Relaxed structures: Li2ClF

A uniaxial stress strained Li2ClF along [100]. Positive strain is tensile. Indices refer to the conventional cell of the ordered crystal (P4/mmm). On the cubic axes of the simpler crystal in which Cl and F aren't told apart, [100] is of the type <110>. The atoms and the rest of the lattice relaxed, so that the only stress is the imposed one.

Li2ClF (P4/mmm), -1.5% uniaxial strain along [100], relaxed in PBE (VASP):
{"group": "Pmmm", "cell": {"a": 3.323, "b": 3.375, "c": 4.662}, "sites": [["Cl", "1c", 0, 0, 0.5], ["F", "1f", 0.5, 0.5, 0], ["Li", "1a", 0, 0, 0], ["Li", "1h", 0.5, 0.5, 0.5]]}

Li2ClF (P4/mmm), +1.5% uniaxial strain along [100], relaxed in PBE (VASP):
{"group": "Pmmm", "cell": {"a": 3.373, "b": 3.424, "c": 4.617}, "sites": [["Cl", "1c", 0, 0, 0.5], ["F", "1f", 0.5, 0.5, 0], ["Li", "1a", 0, 0, 0], ["Li", "1h", 0.5, 0.5, 0.5]]}

Li2ClF (P4/mmm), +3% uniaxial strain along [100], relaxed in PBE (VASP):
{"group": "Pmmm", "cell": {"a": 3.373, "b": 3.475, "c": 4.594}, "sites": [["Cl", "1c", 0, 0, 0.5], ["F", "1f", 0.5, 0.5, 0], ["Li", "1a", 0, 0, 0], ["Li", "1h", 0.5, 0.5, 0.5]]}

Li2ClF (P4/mmm), +3% uniaxial strain along [100], other dimensions held, relaxed in PBE (VASP):
{"group": "Pmmm", "cell": {"a": 3.374, "b": 3.475, "c": 4.64}, "sites": [["Cl", "1c", 0, 0, 0.5], ["F", "1f", 0.5, 0.5, 0], ["Li", "1a", 0, 0, 0], ["Li", "1h", 0.5, 0.5, 0.5]]}
